Relaxed structures: YSc4Al3N8

The amount of As in YSc4Al3N8 was varied, by putting it in place of one N atom (site 7 of 8) in cells of 64 and 16 atoms. In each cell the atoms and the lattice relaxed.

YSc4Al3N8 (R3m), relaxed in PBEsol:
{"group": "R3m", "cell": {"a": 3.098, "c": 60.451}, "sites": [["Al", "3a", 0, 0, 0.5014], ["Al", "3a", 0, 0, 0.6246], ["Al", "3a", 0, 0, 0.9962], ["N", "3a", 0, 0, 0.0634], ["N", "3a", 0, 0, 0.1866], ["N", "3a", 0, 0, 0.3103], ["N", "3a", 0, 0, 0.4397], ["N", "3a", 0, 0, 0.563], ["N", "3a", 0, 0, 0.6812], ["N", "3a", 0, 0, 0.8161], ["N", "3a", 0, 0, 0.9394], ["Sc", "3a", 0, 0, 0.128], ["Sc", "3a", 0, 0, 0.2513], ["Sc", "3a", 0, 0, 0.7516], ["Sc", "3a", 0, 0, 0.8748], ["Y", "3a", 0, 0, 0.3723]]}

As substituting for N (site 7 of 8) in YSc4Al3N8 (R3m), 3.12% As, relaxed in r2SCAN:
{"group": "R3", "cell": {"a": 6.319, "c": 61.273}, "sites": [["Al", "3a", 0, 0, 0.0033], ["Al", "3a", 0, 0, 0.3761], ["Al", "3a", 0, 0, 0.4999], ["Al", "9b", 0.0256, 0.4899, 0.0027], ["Al", "9b", 0.0441, 0.5925, 0.3745], ["Al", "9b", 0.1674, 0.3349, 0.8333], ["As", "3a", 0, 0, 0.0576], ["N", "3a", 0, 0, 0.1849], ["N", "3a", 0, 0, 0.3165], ["N", "3a", 0, 0, 0.4394], ["N", "3a", 0, 0, 0.5607], ["N", "3a", 0, 0, 0.6915], ["N", "3a", 0, 0, 0.8149], ["N", "3a", 0, 0, 0.9362], ["N", "9b", 0.0001, 0.5, 0.1849], ["N", "9b", 0.0005, 0.5001, 0.8149], ["N", "9b", 0.0024, 0.5003, 0.439], ["N", "9b", 0.0105, 0.5022, 0.0627], ["N", "9b", 0.1488, 0.7854, 0.0205], ["N", "9b", 0.1557, 0.3365, 0.6518], ["N", "9b", 0.1644, 0.3345, 0.27], ["N", "9b", 0.1667, 0.3338, 0.894], ["Sc", "3a", 0, 0, 0.1267], ["Sc", "3a", 0, 0, 0.2486], ["Sc", "3a", 0, 0, 0.7502], ["Sc", "3a", 0, 0, 0.8728], ["Sc", "9b", 0.0011, 0.5, 0.2486], ["Sc", "9b", 0.1667, 0.8333, 0.2061], ["Sc", "9b", 0.1678, 0.8319, 0.4606], ["Sc", "9b", 0.1689, 0.3461, 0.0849], ["Y", "3a", 0, 0, 0.6287], ["Y", "9b", 0.0015, 0.5068, 0.6269]]}

As substituting for N (site 7 of 8) in YSc4Al3N8 (R3m), 3.12% As, relaxed in PBEsol:
{"group": "R3", "cell": {"a": 6.274, "c": 60.974}, "sites": [["Al", "3a", 0, 0, 0.4999], ["Al", "3a", 0, 0, 0.6245], ["Al", "3a", 0, 0, 0.9961], ["Al", "9b", 0.0015, 0.5008, 0.4999], ["Al", "9b", 0.1339, 0.7578, 0.9588], ["Al", "9b", 0.1627, 0.3487, 0.331], ["As", "3a", 0, 0, 0.9415], ["N", "3a", 0, 0, 0.0638], ["N", "3a", 0, 0, 0.1852], ["N", "3a", 0, 0, 0.3097], ["N", "3a", 0, 0, 0.4394], ["N", "3a", 0, 0, 0.5608], ["N", "3a", 0, 0, 0.6834], ["N", "3a", 0, 0, 0.8151], ["N", "9b", 0, 0.5, 0.8151], ["N", "9b", 0, 0.4937, 0.6815], ["N", "9b", 0.0004, 0.5001, 0.4393], ["N", "9b", 0.0007, 0.4989, 0.0634], ["N", "9b", 0.0228, 0.538, 0.3124], ["N", "9b", 0.1614, 0.337, 0.2712], ["N", "9b", 0.1663, 0.3352, 0.8944], ["N", "9b", 0.1666, 0.3336, 0.5186], ["Sc", "3a", 0, 0, 0.1271], ["Sc", "3a", 0, 0, 0.2498], ["Sc", "3a", 0, 0, 0.7513], ["Sc", "3a", 0, 0, 0.8732], ["Sc", "9b", 0.0002, 0.5001, 0.127], ["Sc", "9b", 0.0029, 0.5014, 0.8726], ["Sc", "9b", 0.0135, 0.503, 0.2482], ["Sc", "9b", 0.1667, 0.3338, 0.0847], ["Y", "3a", 0, 0, 0.3721], ["Y", "9b", 0.1642, 0.829, 0.7063]]}

As substituting for N (site 7 of 8) in YSc4Al3N8 (R3m), 12.5% As, relaxed in r2SCAN:
16
Lattice="1.5683 2.7164 0 -1.5683 2.7164 0 0 -1.8109 21.7229" pbc="T T T"
Al 0 0 0.334
N 0 3.622 1.197
Y 0 1.811 2.92
N 0 0 4.325
Sc 0 3.622 5.643
N 0 1.811 6.959
Sc 0 0 8.228
N 0 3.622 9.59
Al 0 1.811 10.65
N 0 0 11.835
Sc 0 3.622 13.077
N 0 1.811 14.481
Sc 0 0 15.639
As 0 3.622 17.754
Al 0 1.811 19.704
N 0 0 20.585

As substituting for N (site 7 of 8) in YSc4Al3N8 (R3m), 12.5% As, relaxed in PBEsol:
16
Lattice="1.5605 2.7028 0 -1.5605 2.7028 0 0 -1.8019 21.6471" pbc="T T T"
Al 0 0 0.355
N 0 3.604 1.218
Y 0 1.802 2.924
N 0 0 4.322
Sc 0 3.604 5.629
N 0 1.802 6.933
Sc 0 0 8.196
N 0 3.604 9.542
Al 0 1.802 10.605
N 0 0 11.784
Sc 0 3.604 13.02
N 0 1.802 14.41
Sc 0 0 15.56
As 0 3.604 17.677
Al 0 1.802 19.649
N 0 0 20.529
